Crystal record: Pb2Cd3S3Te2 (R3m)

Pb2Cd3S3Te2 was derived from Mg2Cd3S3Te2 (R3m; itself made from CdS by substitution) by replacing Mg by Pb.

Structure relaxed by r2SCAN in our DFT code. Also run on that structure: r2SCAN+rVV10+SOC (our DFT code). Relaxed separately: the hybrid HSE06 (our DFT code) and PBEsol (our DFT code).

Computing times, on virtual CPUs of a shared AMD EPYC server
Method | k-points | One run
r2SCAN (our DFT code) | 6×6×6 | 3.2 min on 1 CPU
PBEsol (our DFT code) | 6×6×6 | 81 s on 1 CPU
TASK (VASP) | 6×6×6 | not given
r2SCAN+rVV10+SOC (our DFT code) | 6×6×6 | 5 min on 4 CPUs
revM06 (VASP) | 4×4×4 | not given
HSE06 (our DFT code) | 4×4×4 | 3.6 min on 4 CPUs
One run is the wall time to compute the 10-atom cell from scratch, at fixed geometry with those k-points, plus any analysis of its bands, orbitals and charges, which differs between methods. Semilocal runs correct the energies, forces and stresses of HSE06 (our DFT code) for a coarse k-mesh, and a single run's time leaves them out.

A machine-learned potential finds that this structure, once disturbed, distorts and gains at least 45 meV per atom. The formation energy's elemental references include the S8 molecule. The HSE06 k-mesh is coarse, which can put its gap about 0.1 eV off.

Property | r2SCAN | HSE06 | PBEsol | r2SCAN+rVV10+SOC
Band gap (eV) | 0.29 | 0.65 | 0.03 | 0.00
Formation energy (eV/atom) | −0.546 | −0.511 | −0.375 | n/a
Volume per atom (Å³) | 32.64 | 32.79 | 31.62 | n/a
Harmonic-mean electron mass (m_e) | n/a | 0.323 | n/a | n/a
Harmonic-mean hole mass (m_e) | n/a | 0.34 | n/a | n/a
Highest TO phonon at Γ (cm⁻¹) | 258 | n/a | 259 | n/a

The r2SCAN gap is so narrow that the bands may be crossed or inverted. revM06 typically makes a semiconductor's gap 1.3 eV too wide. The hybrid revM06 in the program VASP disagrees on the band gap, giving 2.02 eV. TASK in the program VASP disagrees on the band gap, giving 0.98 eV.

At 0 K, r2SCAN finds a vibration that is very soft or unstable.

The crystal is trigonal (R3m). Its primitive cell in extended XYZ format, in Å:
10
Lattice="-2.1757 3.7685 0 -4.3515 0 0 2.1757 -1.2562 19.9046" pbc="T T T"
Pb 0 0 0.103
Pb -2.176 1.256 15.677
S -4.351 2.512 16.933
S 0 0 8.565
S -4.351 2.512 5.338
Cd 0 0 11.155
Cd -4.351 2.512 7.955
Cd -2.176 1.256 4.734
Te -2.176 1.256 12.316
Te -2.176 1.256 1.819